Relaxed structures: Co4Cu

The amount of Au in Co4Cu was varied, by putting it in place of one Cu atom in cells of 30 and 20 atoms. In each cell the atoms and the lattice relaxed.

Co4Cu (P-6m2), spin-polarized, relaxed in HSE06 (doubtful: the run may have ended in a false, metastable or unconverged electronic or spin state):
{"group": "P-6m2", "cell": {"a": 2.52, "c": 21.312}, "sites": [["Co", "1c", "1/3", "2/3", 0], ["Co", "1f", "2/3", "1/3", 0.5], ["Co", "2h", "1/3", "2/3", 0.2006], ["Co", "2h", "1/3", "2/3", 0.4042], ["Co", "2i", "2/3", "1/3", 0.1036], ["Cu", "2i", "2/3", "1/3", 0.3026]]}

Au substituting for Cu in Co4Cu (P-6m2), 16.7% Au, spin-polarized, relaxed in r2SCAN:
{"group": "P31m", "cell": {"a": 4.316, "c": 20.636}, "sites": [["Au", "1a", 0, 0, 0.299], ["Co", "1a", 0, 0, 0.0973], ["Co", "1a", 0, 0, 0.5025], ["Co", "1a", 0, 0, 0.899], ["Co", "2b", "1/3", "2/3", 0.0958], ["Co", "2b", "1/3", "2/3", 0.5033], ["Co", "2b", "1/3", "2/3", 0.8998], ["Co", "3c", 0, 0.6615, 0.4067], ["Co", "3c", 0, 0.6615, 0.1913], ["Co", "3c", 0, 0.6662, 0.8044], ["Co", "3c", 0, 0.667, 0.5998], ["Co", "3c", 0, 0.6675, 0.9979], ["Cu", "1a", 0, 0, 0.7022], ["Cu", "2b", "1/3", "2/3", 0.2991], ["Cu", "2b", "1/3", "2/3", 0.702]]}

Au substituting for Cu in Co4Cu (P-6m2), 16.7% Au, spin-polarized, relaxed in PBEsol:
{"group": "P31m", "cell": {"a": 4.293, "c": 20.251}, "sites": [["Au", "1a", 0, 0, 0.2992], ["Co", "1a", 0, 0, 0.0959], ["Co", "1a", 0, 0, 0.5029], ["Co", "1a", 0, 0, 0.9001], ["Co", "2b", "1/3", "2/3", 0.0954], ["Co", "2b", "1/3", "2/3", 0.5034], ["Co", "2b", "1/3", "2/3", 0.9001], ["Co", "3c", 0, 0.6626, 0.4073], ["Co", "3c", 0, 0.6629, 0.1909], ["Co", "3c", 0, 0.6667, 0.8047], ["Co", "3c", 0, 0.6669, 0.9978], ["Co", "3c", 0, 0.667, 0.5993], ["Cu", "1a", 0, 0, 0.702], ["Cu", "2b", "1/3", "2/3", 0.2991], ["Cu", "2b", "1/3", "2/3", 0.7019]]}

Au substituting for Cu in Co4Cu (P-6m2), 25% Au, spin-polarized, relaxed in r2SCAN:
20
Lattice="2.5145 0 0 -1.2573 2.1777 0 0 0 41.1354" pbc="T T T"
Co 1.257 0.726 1.8
Co 0 1.452 3.737
Au 1.257 0.726 6.154
Co 0 1.452 8.569
Co 1.257 0.726 10.529
Co 0 1.452 12.5
Cu 1.257 0.726 14.6
Co 0 1.452 16.701
Co 1.257 0.726 18.647
Co 0 1.452 20.659
Co 1.257 0.726 22.67
Co 0 1.452 24.617
Cu 1.257 0.726 26.718
Co 0 1.452 28.818
Co 1.257 0.726 30.789
Co 0 1.452 32.761
Cu 1.257 0.726 34.861
Co 0 1.452 36.963
Co 1.257 0.726 38.91
Co 0 1.452 40.921

Au substituting for Cu in Co4Cu (P-6m2), 25% Au, spin-polarized, relaxed in PBEsol:
20
Lattice="2.5032 0 0 -1.2516 2.1678 0 0 0 40.4445" pbc="T T T"
Co 1.252 0.723 1.761
Co 0 1.445 3.675
Au 1.252 0.723 6.049
Co 0 1.445 8.421
Co 1.252 0.723 10.348
Co 0 1.445 12.286
Cu 1.252 0.723 14.352
Co 0 1.445 16.42
Co 1.252 0.723 18.342
Co 0 1.445 20.312
Co 1.252 0.723 22.281
Co 0 1.445 24.204
Cu 1.252 0.723 26.272
Co 0 1.445 28.338
Co 1.252 0.723 30.274
Co 0 1.445 32.21
Cu 1.252 0.723 34.276
Co 0 1.445 36.344
Co 1.252 0.723 38.267
Co 0 1.445 40.236
